Crystal record: PbCd5Se2S3Te (Cm)

This crystal was modelled from MgCd5Se5Te (Cm; itself made from CdSe by substitution) by replacing Mg by Pb, then replacing 60% of the Se by S in an ordered pattern.

Structure relaxed by PBEsol in the program VASP. Also run on that structure: the hybrid HSE06@PBE (GPAW).

Computing times, on virtual CPUs of a shared server
Method | k-points | One run
PBEsol (VASP) | 6×6×2 | not given
SCAN (GPAW) | 6×6×2 | 27 min on 8 CPUs
HSE06@PBE (GPAW) | 3×3×1 | 2.2 min on 4 CPUs
One run is the wall time to compute the 12-atom cell from scratch, at fixed geometry with those k-points, plus any analysis of its bands, orbitals and charges, which differs between methods.

The HSE06@PBE k-mesh misses a band edge, which was reached by a step of 0.18 eV along the PBEsol bands. Spin-orbit coupling is left out of the properties listed below, though the crystal holds Pb and Te. The formation energy's elemental references include the S8 molecule.

Property | PBEsol | HSE06@PBE
Band gap (eV) | 0.66 | 1.34
Formation energy (eV/atom) | −0.472 | n/a
Volume per atom (Å³) | 28.83 | n/a
Harmonic-mean electron mass (m_e) | 0.282 | n/a

In PBEsol the gap is indirect; the valence edge is mainly Se p and S p.

At 0 K, the machine-learned potential PET-OMat-S+D3(BJ) finds a vibration that is very soft or unstable. Its PBEsol energy of mixing from PbCd5Se5Te and PbCd5S5Te in the Cm structure is +12 meV/atom.

data_PbCd5Se2S3Te
_symmetry_space_group_name_H-M 'Cm'
_symmetry_Int_Tables_number 8
_cell_length_a 14.633
_cell_length_b 4.29
_cell_length_c 12.25
_cell_angle_alpha 90
_cell_angle_beta 115.88
_cell_angle_gamma 90
loop_
_atom_site_label
_atom_site_fract_x
_atom_site_fract_y
_atom_site_fract_z
Pb1 0.3317 0 0.6777
S1 0.5078 0 0.8927
Se1 0.8394 0 0.5281
S2 0.5029 0 0.3701
S3 0.8365 0 0.0378
Se2 0.1426 0 0.7146
Cd1 0.9914 0 0.994
Cd2 0.0013 0 0.4857
Cd3 0.662 0 0.3376
Cd4 0.3486 0 0.1603
Cd5 0.6619 0 0.8489
Te1 0.174 0 0.2025